Relaxed structures: ZrNbMo

One point defect at a time was put into ZrNbMo: Nb-on-Zr antisite; Mo-on-Zr antisite. The perfect cell has 36 atoms. Its lattice was held, and the atoms relaxed.

ZrNbMo (Imma), relaxed in r2SCAN+D3(BJ):
{"group": "Imma", "cell": {"a": 5.336, "b": 5.547, "c": 7.652}, "sites": [["Mo", "4d", 0.25, 0.25, 0.75], ["Nb", "4b", 0, 0, 0.5], ["Zr", "4e", 0, 0.25, 0.1237]]}

A neutral Nb-on-Zr antisite in ZrNbMo (Imma), 36-atom cell, relaxed in r2SCAN:
36
Lattice="5.361 0 7.688 5.361 0 -7.688 -2.6805 8.3722 -3.844" pbc="T T T"
Zr 2.682 6.982 -6.738
Mo 4.025 4.183 -5.768
Zr 5.38 1.395 -4.808
Zr 0 6.991 -4.783
Zr 5.362 6.982 -4.796
Nb 2.681 0.004 -3.84
Nb 2.681 2.787 -3.84
Nb 2.678 5.583 -3.842
Zr -0.002 4.184 -2.892
Zr 5.362 4.181 -2.894
Mo 1.348 1.395 -1.906
Mo 4.012 1.395 -1.907
Mo 6.697 1.395 -1.925
Mo -1.336 6.988 -1.927
Mo 1.336 6.989 -1.926
Mo 4.017 6.981 -1.922
Mo 6.706 6.98 -1.924
Zr 8.042 4.181 -0.952
Zr 2.68 4.172 -0.939
Nb 0.021 0.008 0.009
Nb 5.34 0.009 0.009
Nb 0.021 2.783 0.009
Nb 5.34 2.782 0.009
Nb 0.003 5.584 -0.005
Nb 5.358 5.58 0.002
Nb 2.68 1.395 0.949
Zr 8.042 1.395 0.948
Zr 2.679 6.979 0.952
Mo 1.344 4.175 1.917
Mo 4.016 4.174 1.918
Mo 6.697 4.182 1.922
Zr 5.342 1.395 2.881
Nb 2.68 0.012 3.827
Nb 2.68 2.779 3.827
Nb 2.683 5.579 3.839
Mo 4.026 1.395 5.764

A neutral Nb-on-Zr antisite in ZrNbMo (Imma), 36-atom cell, relaxed in PBEsol:
36
Lattice="5.3209 0 7.6259 5.3209 0 -7.6259 -2.6605 8.27 -3.8129" pbc="T T T"
Zr 2.662 6.897 -6.683
Mo 3.995 4.132 -5.721
Zr 5.339 1.378 -4.769
Zr 5.321 6.896 -4.757
Zr 0 6.907 -4.745
Nb 2.661 0.004 -3.809
Nb 2.661 2.753 -3.809
Nb 2.658 5.515 -3.811
Zr -0.002 4.134 -2.869
Zr 5.322 4.13 -2.871
Mo 1.337 1.378 -1.892
Mo 3.982 1.378 -1.893
Mo 6.647 1.378 -1.909
Mo -1.327 6.904 -1.911
Mo 1.326 6.904 -1.91
Mo 3.987 6.895 -1.907
Mo 6.655 6.894 -1.908
Zr 2.66 4.12 -0.932
Zr 7.982 4.131 -0.944
Nb 0.019 0.008 0.008
Nb 5.302 0.008 0.008
Nb 0.019 2.749 0.008
Nb 5.302 2.748 0.008
Nb 0.003 5.515 -0.005
Nb 5.318 5.512 0.002
Nb 2.66 1.378 0.942
Zr 7.982 1.378 0.941
Zr 2.659 6.893 0.944
Mo 1.334 4.123 1.902
Mo 3.986 4.123 1.903
Mo 6.648 4.132 1.906
Zr 5.304 1.378 2.857
Nb 2.66 0.011 3.797
Nb 2.66 2.746 3.797
Nb 2.663 5.511 3.808
Mo 3.996 1.378 5.717

A neutral Mo-on-Zr antisite in ZrNbMo (Imma), 36-atom cell, relaxed in r2SCAN:
36
Lattice="5.361 0 7.688 5.361 0 -7.688 -2.6805 8.3722 -3.844" pbc="T T T"
Zr 2.683 6.985 -6.739
Mo 4.027 4.181 -5.769
Zr 5.39 1.395 -4.816
Zr -0.001 6.999 -4.776
Zr 5.362 6.989 -4.798
Nb 2.682 0.006 -3.834
Nb 2.682 2.784 -3.834
Nb 2.676 5.585 -3.842
Zr -0.002 4.181 -2.891
Zr 5.363 4.178 -2.895
Mo 1.349 1.395 -1.9
Mo 4.009 1.395 -1.901
Mo 6.695 1.395 -1.928
Mo -1.337 6.988 -1.928
Mo 1.335 6.991 -1.926
Mo 4.015 6.985 -1.922
Mo 6.708 6.982 -1.925
Zr 8.043 4.174 -0.954
Zr 2.68 4.164 -0.932
Nb 0.034 0.014 0.015
Nb 5.326 0.015 0.014
Nb 0.034 2.777 0.015
Nb 5.326 2.776 0.014
Nb 0.005 5.585 -0.008
Nb 5.357 5.578 0.002
Mo 2.68 1.395 0.948
Zr 8.042 1.395 0.947
Zr 2.678 6.982 0.953
Mo 1.344 4.175 1.916
Mo 4.016 4.172 1.918
Mo 6.695 4.178 1.922
Zr 5.332 1.395 2.874
Nb 2.679 0.018 3.816
Nb 2.679 2.773 3.816
Nb 2.686 5.578 3.836
Mo 4.029 1.395 5.761

A neutral Mo-on-Zr antisite in ZrNbMo (Imma), 36-atom cell, relaxed in PBEsol:
36
Lattice="5.3209 0 7.6259 5.3209 0 -7.6259 -2.6605 8.27 -3.8129" pbc="T T T"
Zr 2.663 6.899 -6.684
Mo 3.997 4.13 -5.723
Zr 5.349 1.378 -4.777
Zr 5.322 6.901 -4.758
Zr 0 6.916 -4.737
Nb 2.662 0.006 -3.804
Nb 2.662 2.751 -3.804
Nb 2.656 5.517 -3.811
Zr -0.002 4.132 -2.868
Zr 5.323 4.128 -2.871
Mo 1.339 1.378 -1.887
Mo 3.981 1.378 -1.888
Mo 6.645 1.378 -1.911
Mo -1.327 6.905 -1.911
Mo 1.325 6.906 -1.91
Mo 3.985 6.898 -1.907
Mo 6.657 6.897 -1.91
Zr 2.66 4.111 -0.924
Zr 7.982 4.126 -0.945
Nb 0.031 0.014 0.013
Nb 5.289 0.015 0.014
Nb 0.031 2.743 0.013
Nb 5.289 2.742 0.014
Nb 0.005 5.516 -0.008
Nb 5.316 5.51 0.002
Mo 2.66 1.378 0.941
Zr 7.982 1.378 0.94
Zr 2.658 6.895 0.945
Mo 1.334 4.122 1.901
Mo 3.986 4.12 1.903
Mo 6.646 4.128 1.906
Zr 5.294 1.378 2.851
Nb 2.659 0.017 3.786
Nb 2.659 2.74 3.786
Nb 2.666 5.511 3.805
Mo 3.998 1.378 5.715

A neutral Mo-on-Zr antisite in ZrNbMo (Imma), 36-atom cell, relaxed in r2SCAN+D3(BJ):
36
Lattice="5.3361 0 7.652 5.3361 0 -7.652 -2.6681 8.3208 -3.826" pbc="T T T"
Zr 2.67 6.942 -6.707
Mo 4.009 4.155 -5.743
Zr 5.365 1.387 -4.794
Zr 5.337 6.945 -4.776
Zr -0.001 6.956 -4.755
Nb 2.669 0.006 -3.816
Nb 2.669 2.767 -3.816
Nb 2.664 5.551 -3.824
Zr -0.002 4.156 -2.877
Zr 5.338 4.153 -2.881
Mo 1.343 1.387 -1.892
Mo 3.991 1.387 -1.893
Mo 6.664 1.387 -1.918
Mo -1.33 6.946 -1.919
Mo 1.329 6.948 -1.917
Mo 3.996 6.942 -1.914
Mo 6.677 6.939 -1.917
Zr 8.005 4.149 -0.95
Zr 2.668 4.138 -0.929
Nb 0.033 0.013 0.014
Nb 5.302 0.015 0.014
Nb 0.033 2.76 0.014
Nb 5.302 2.759 0.014
Nb 5.332 5.544 0.002
Nb 0.005 5.551 -0.008
Mo 2.668 1.387 0.946
Zr 8.005 1.387 0.944
Zr 2.666 6.938 0.949
Mo 1.338 4.149 1.907
Mo 3.997 4.146 1.909
Mo 6.664 4.152 1.913
Zr 5.308 1.387 2.86
Nb 2.667 0.017 3.799
Nb 2.667 2.756 3.799
Nb 2.673 5.544 3.818
Mo 4.01 1.387 5.734
